Orthorhombic Na2PdMnF7 from first principles

The starting structure is that of Na2NiCrF7 (Imma), with Ni replaced by Mn, and Cr replaced by Pd.

VASP relaxed the atoms and the lattice in PBE+U, with PBE PAW potentials (F, Na_pv, Mn_pv, Pd), a 520 eV cutoff, Gaussian smearing of 0.05 eV, U = 3.9 eV on Mn d and 4×4×4 k-points along the computed cell's own vectors. r2SCAN was run once at that geometry, with no U, from the same starting spins. The spins are collinear and spin–orbit coupling is left out, so no moment has an orbital part. An atom's moment is the part within a sphere round it, so the atoms' moments needn't add up to the cell's. In a test, such moments on V to Ni lay typically 0.2 to 0.4 μB from measured ordered moments. In a test, a search of spin orders like the one below ended with antiparallel spins for three in four known antiferromagnets, and with parallel ones for seven in eight ferromagnets.

Computing times, on virtual CPUs of a shared server
Method | k-points | Work | Runs | Total CPU time
PBE+U (VASP) | 4×4×4 | 1 cell of 22 atoms, relaxed | 7 | 7.6 h
r2SCAN (VASP) | 4×4×4 | 1 cell of 22 atoms, fixed geometry | 1 | 2.4 h
A total includes any relaxation, mostly from another method's geometry, and further runs for band edges, spin states, other properties or references, whose cells and meshes can differ.

A machine-learned potential finds that the relaxed structure, once disturbed, distorts and gains about 36 meV per atom or more. In a metal, r2SCAN tends to overstate moments. The PBE+U formation energy is against the pure elements, each relaxed by the same method but with no U on Mn. It includes the fitted corrections of Wang et al. (2021) that the Materials Project uses: −0.462 eV for each F and −1.668 eV for each Mn. In a test on known compounds, such values lay typically 0.05 eV per atom from measured enthalpies, and over 0.18 in one case of ten. It doesn't show whether the crystal is stable against other compounds.

The crystal is orthorhombic (Imma). Its 22-atom cell in POSCAR format:
Na2PdMnF7
1.0
-3.8541 5.3846 3.7553
3.8541 -5.3846 3.7553
3.8541 5.3846 -3.7553
F Na Mn Pd
14 4 2 2
Direct
0.8216 0.7295 0.0921
0.5808 0.8308 0.75
0.4333 0.7695 0.0991
0.5667 0.2305 0.9009
0.1705 0.3342 0.4009
0.8295 0.6658 0.5991
0.1374 0.7295 0.4079
0.1784 0.2705 0.9079
0.4192 0.1692 0.25
0.1705 0.7695 0.8363
0.8295 0.2305 0.1637
0.4333 0.3342 0.6637
0.8626 0.2705 0.5921
0.5667 0.6658 0.3363
0.5 0 0.5
0 0 0
0 0 0.5
0 0.5 0
0.5 0.5 0.5
0.5 0 0
0 0.5 0.5
0.5 0.5 0

Spin moments in μB, in the same order of atoms:
PBE+U: 0.01 0.01 −0.05 −0.05 −0.05 −0.05 0.01 0.01 0.01 −0.05 −0.05 −0.05 0.01 −0.05 0.00 0.00 0.00 0.00 4.48 4.48 −0.53 −0.53
r2SCAN: −0.01 0.01 −0.04 −0.04 −0.04 −0.04 −0.01 −0.01 0.01 −0.04 −0.04 −0.04 −0.01 −0.04 0.00 0.00 0.00 0.00 4.26 4.26 −0.97 −0.97

Property | Method and value
Net spin moment of the 22-atom cell | PBE+U gives 7.81 μB, r2SCAN gives 6.51 μB
Formation energy | PBE+U gives −2.509 eV/atom
Volume | PBE+U gives 14.17 Å³ per atom

In PBE+U the state given has antiparallel spins that don't cancel, and no gap or one of under 0.1 eV. Its spins started with sizes of 5 μB on Mn. The crystal was first relaxed from a start with parallel spins, and one other pattern of signs was then tried at that geometry. The first state is the one given. The other had antiparallel spins that cancel, and lay 202 meV per atom of Mn above it. An order that wasn't tried may lie lower. The relaxation kept the symmetry of the atoms and their starting spins. Any distortions of under 0.02 Å were then averaged out. r2SCAN reached another spin state than PBE+U did.